Relaxed structures: C10H7Sb3

Hydrostatic pressure was applied to C10H7Sb3. The atoms and the lattice relaxed at each pressure.

C10H7Sb3 (P-1), relaxed in rVV10:
{"group": "P-1", "cell": {"a": 7.694, "b": 7.952, "c": 10.665, "alpha": 105.8, "beta": 106.0, "gamma": 92.83}, "sites": [["C", "2i", 0.134, 0.0415, 0.1887], ["C", "2i", 0.1903, 0.1629, 0.3169], ["C", "2i", 0.2399, 0.679, 0.3762], ["C", "2i", 0.2614, 0.9449, 0.1371], ["C", "2i", 0.3761, 0.1946, 0.4017], ["C", "2i", 0.4118, 0.6267, 0.3628], ["C", "2i", 0.4126, 0.5091, 0.2373], ["C", "2i", 0.4181, 0.3169, 0.534], ["C", "2i", 0.4429, 0.9734, 0.2164], ["C", "2i", 0.4956, 0.9029, 0.6525], ["H", "2i", 0.0069, 0.6597, 0.1009], ["H", "2i", 0.009, 0.9803, 0.8726], ["H", "2i", 0.0919, 0.2373, 0.3567], ["H", "2i", 0.1355, 0.3015, 0.712], ["H", "2i", 0.2172, 0.8473, 0.0363], ["H", "2i", 0.3029, 0.3756, 0.5607], ["H", "2i", 0.4591, 0.1023, 0.8232], ["Sb", "2i", 0.0095, 0.4562, 0.7852], ["Sb", "2i", 0.2143, 0.8655, 0.544], ["Sb", "2i", 0.4228, 0.3533, 0.0689]]}

C10H7Sb3 (P-1), at 1.5 GPa, relaxed in rVV10 (doubtful):
{"group": "P-1", "cell": {"a": 7.421, "b": 7.478, "c": 10.55, "alpha": 104.89, "beta": 105.76, "gamma": 93.68}, "sites": [["C", "2i", 0.1269, 0.0408, 0.1841], ["C", "2i", 0.1837, 0.1663, 0.3134], ["C", "2i", 0.2316, 0.6767, 0.3719], ["C", "2i", 0.2594, 0.9406, 0.1332], ["C", "2i", 0.3741, 0.197, 0.4011], ["C", "2i", 0.4098, 0.6242, 0.359], ["C", "2i", 0.4115, 0.5065, 0.2321], ["C", "2i", 0.4155, 0.3211, 0.535], ["C", "2i", 0.4463, 0.9698, 0.215], ["C", "2i", 0.4927, 0.9035, 0.6526], ["H", "2i", 0.003, 0.3418, 0.9074], ["H", "2i", 0.0204, 0.9806, 0.8788], ["H", "2i", 0.082, 0.2447, 0.3522], ["H", "2i", 0.1521, 0.2917, 0.7194], ["H", "2i", 0.2156, 0.8401, 0.0313], ["H", "2i", 0.2959, 0.3825, 0.5609], ["H", "2i", 0.4506, 0.1078, 0.8234], ["Sb", "2i", 0.0268, 0.4608, 0.7904], ["Sb", "2i", 0.203, 0.8638, 0.5427], ["Sb", "2i", 0.4298, 0.3429, 0.0656]]}

C10H7Sb3 (P-1), at 1.5 GPa, relaxed in r2SCAN+D3(BJ):
{"group": "P-1", "cell": {"a": 7.406, "b": 7.466, "c": 10.457, "alpha": 104.39, "beta": 105.28, "gamma": 94.62}, "sites": [["C", "2i", 0.1353, 0.0439, 0.1862], ["C", "2i", 0.1909, 0.1685, 0.315], ["C", "2i", 0.231, 0.6755, 0.3695], ["C", "2i", 0.2677, 0.9455, 0.1363], ["C", "2i", 0.3794, 0.1999, 0.4034], ["C", "2i", 0.4084, 0.6239, 0.3567], ["C", "2i", 0.4116, 0.5088, 0.23], ["C", "2i", 0.4188, 0.3226, 0.537], ["C", "2i", 0.4528, 0.9756, 0.2186], ["C", "2i", 0.4872, 0.8985, 0.6491], ["H", "2i", 0.0061, 0.6579, 0.0921], ["H", "2i", 0.0107, 0.978, 0.8771], ["H", "2i", 0.0896, 0.2457, 0.3533], ["H", "2i", 0.1472, 0.2927, 0.7235], ["H", "2i", 0.225, 0.8459, 0.0347], ["H", "2i", 0.2997, 0.3827, 0.5622], ["H", "2i", 0.4444, 0.1006, 0.8191], ["Sb", "2i", 0.0236, 0.4591, 0.792], ["Sb", "2i", 0.2022, 0.8583, 0.5386], ["Sb", "2i", 0.4278, 0.3476, 0.0643]]}

C10H7Sb3 (P-1), at 3 GPa, relaxed in rVV10:
{"group": "P-1", "cell": {"a": 7.188, "b": 7.251, "c": 10.473, "alpha": 104.74, "beta": 104.35, "gamma": 95.8}, "sites": [["C", "2i", 0.0309, 0.5495, 0.7868], ["C", "2i", 0.0401, 0.1265, 0.1813], ["C", "2i", 0.0617, 0.7391, 0.8699], ["C", "2i", 0.0973, 0.5119, 0.3468], ["C", "2i", 0.169, 0.1853, 0.3114], ["C", "2i", 0.199, 0.3771, 0.401], ["C", "2i", 0.3238, 0.776, 0.6297], ["C", "2i", 0.3244, 0.4182, 0.536], ["C", "2i", 0.3758, 0.5949, 0.6439], ["C", "2i", 0.4902, 0.5927, 0.772], ["H", "2i", 0.0189, 0.9771, 0.1178], ["H", "2i", 0.1085, 0.4439, 0.8248], ["H", "2i", 0.1639, 0.7832, 0.9729], ["H", "2i", 0.251, 0.0832, 0.3498], ["H", "2i", 0.2853, 0.1611, 0.7218], ["H", "2i", 0.3504, 0.0103, 0.9122], ["H", "2i", 0.3878, 0.2971, 0.5617], ["Sb", "2i", 0.1381, 0.8058, 0.4566], ["Sb", "2i", 0.3384, 0.426, 0.0613], ["Sb", "2i", 0.4663, 0.0407, 0.7907]]}
